Relaxed structures: FeBO3

In FeBO3, one Fe atom in 8 was replaced by Mn, Co or Sn. All runs used one cell of 40 atoms, in which the atoms and the lattice relaxed.

Mn substituting for Fe in FeBO3 (R-3c), 1 in 8, spin-polarized, relaxed in r2SCAN (VASP):
{"group": "R-3", "cell": {"a": 9.238, "c": 14.441}, "sites": [["B", "6c", 0, 0, 0.25], ["B", "18f", 0.0009, 0.4994, 0.7491], ["Fe", "3b", 0, 0, 0.5], ["Fe", "9d", 0, 0.5, 0.5], ["Fe", "9e", 0, 0.5, 0], ["Mn", "3a", 0, 0, 0], ["O", "18f", 0.0002, 0.6501, 0.2501], ["O", "18f", 0.0003, 0.1494, 0.25], ["O", "18f", 0.0176, 0.8354, 0.0813], ["O", "18f", 0.0184, 0.1856, 0.5832]]}

Sn substituting for Fe in FeBO3 (R-3c), 1 in 8, spin-polarized, relaxed in r2SCAN (VASP):
{"group": "R-3", "cell": {"a": 9.304, "c": 14.608}, "sites": [["B", "6c", 0, 0, 0.2516], ["B", "18f", 0.0049, 0.5043, 0.2501], ["Fe", "3b", 0, 0, 0.5], ["Fe", "9d", 0, 0.5, 0.5], ["Fe", "9e", 0, 0.5, 0], ["O", "18f", 0.0001, 0.8514, 0.7492], ["O", "18f", 0.0018, 0.6501, 0.2514], ["O", "18f", 0.0167, 0.1829, 0.5828], ["O", "18f", 0.0213, 0.8326, 0.0831], ["Sn", "3a", 0, 0, 0]]}

Sn substituting for Fe in FeBO3 (R-3c), 1 in 8, spin-polarized, relaxed in PBEsol (VASP):
{"group": "R-3", "cell": {"a": 9.29, "c": 14.497}, "sites": [["B", "6c", 0, 0, 0.2511], ["B", "18f", 0.0055, 0.5046, 0.2496], ["Fe", "3b", 0, 0, 0.5], ["Fe", "9d", 0, 0.5, 0.5], ["Fe", "9e", 0, 0.5, 0], ["O", "18f", 0.0006, 0.851, 0.7499], ["O", "18f", 0.001, 0.6505, 0.2504], ["O", "18f", 0.0159, 0.1817, 0.583], ["O", "18f", 0.0205, 0.8314, 0.0836], ["Sn", "3a", 0, 0, 0]]}
